Relaxed structures: WSnSe4

In WSnSe4, every Se atom was replaced by S or Te. Each began in the structure of WSnSe4, and the atoms and the lattice relaxed within its symmetry.

WSnSe4 (P3m1), unstable to distortion according to a learned potential, relaxed in rev-vdW-DF2 (VASP):
{"group": "P3m1", "cell": {"a": 3.628, "c": 12.424}, "sites": [["Se", "1a", 0, 0, 0.0022], ["Se", "1a", 0, 0, 0.4889], ["Se", "1b", "1/3", "2/3", 0.2499], ["Se", "1c", "2/3", "1/3", 0.7588], ["Sn", "1b", "1/3", "2/3", 0.624], ["W", "1c", "2/3", "1/3", 0.1263]]}

WSnTe4 (P3m1), unstable to distortion according to a learned potential, relaxed in rev-vdW-DF2 (VASP):
{"group": "P3m1", "cell": {"a": 3.755, "c": 14.011}, "sites": [["Sn", "1b", "1/3", "2/3", 0.6236], ["Te", "1a", 0, 0, 0.0028], ["Te", "1a", 0, 0, 0.4761], ["Te", "1b", "1/3", "2/3", 0.2503], ["Te", "1c", "2/3", "1/3", 0.7705], ["W", "1c", "2/3", "1/3", 0.1267]]}

WSnS4 (P3m1), held on the lattice of WSnSe4, relaxed in rev-vdW-DF2 (VASP):
{"group": "P3m1", "cell": {"a": 3.628, "c": 12.424}, "sites": [["S", "1a", 0, 0, 0.0164], ["S", "1a", 0, 0, 0.5023], ["S", "1b", "1/3", "2/3", 0.2359], ["S", "1c", "2/3", "1/3", 0.7454], ["Sn", "1b", "1/3", "2/3", 0.6239], ["W", "1c", "2/3", "1/3", 0.1262]]}
